Crystal record: Au3O2 (R-3m)

Au3O2 was modelled from Cu3O2 (R-3m) by replacing Cu by Au.

Method
The geometry is from r2SCAN (our DFT code, 500 eV cutoff) under symmetry constraints. Values from the hybrid HSE06 (our DFT code), PBEsol (our DFT code) and the machine-learned potential MACE-MPA-0 follow a separate relaxation.

Computing times, on virtual CPUs of a shared AMD EPYC server
Method | k-points | One run
r2SCAN (our DFT code) | 9×9×9 | 45 s on 1 CPU
r2SCAN (VASP) | 9×9×9 | not given
PBEsol (our DFT code) | 9×9×9 | 29 s on 1 CPU
mBEEF (VASP) | 9×9×9 | not given
r2SCAN+rVV10 (our DFT code) | 9×9×9 | 22 s on 1 CPU
HSE06 (our DFT code) | 7×7×7 | 34 s on 4 CPUs
MACE-MPA-0 | n/a | under 1 s on 1 CPU
One run is the wall time to compute the 5-atom cell from scratch, at fixed geometry with those k-points, plus any analysis of its bands, orbitals and charges, which differs between methods.

HSE06 tends to make a metal's bands too wide and its moments too large, so a GGA is often nearer to measurement. The density of states is a broadened average over interpolated bands, and can be 20% or more from the value at the Fermi level itself.

Properties
Formation energy (eV/atom): r2SCAN gives −0.044, HSE06 gives 0.145, PBEsol gives −0.006, MACE-MPA-0 gives −0.134
Volume per atom (Å³): r2SCAN gives 16.48, HSE06 gives 16.91, PBEsol gives 16.01, MACE-MPA-0 gives 17.35
Bulk modulus (GPa): PBEsol gives 77, MACE-MPA-0 gives 61
Density of states at E_F (states/eV per atom): r2SCAN gives 0.55, HSE06 gives 0.39, PBEsol gives 0.57
Shear modulus (GPa): PBEsol gives 11, MACE-MPA-0 gives 16
Debye temperature from elasticity (K): PBEsol gives 126, MACE-MPA-0 gives 149

It has no band gap in r2SCAN, and the states at the Fermi level are mainly Au d and O p. It has none in HSE06 either. Local-orbital BLYP in the program SIESTA disagrees on the volume per atom, giving 18.64 Å³.

Stability
At 0 K, r2SCAN finds no imaginary vibration at the zone centre, though HSE06 finds almost no stiffness against one strain.

Structure
data_Au3O2
_symmetry_space_group_name_H-M 'R-3m'
_symmetry_Int_Tables_number 166
_cell_length_a 6.571
_cell_length_b 6.571
_cell_length_c 6.611
_cell_angle_alpha 90
_cell_angle_beta 90
_cell_angle_gamma 120
loop_
_atom_site_label
_atom_site_fract_x
_atom_site_fract_y
_atom_site_fract_z
O1 0 0 0.2722
Au1 0 0.5 0.5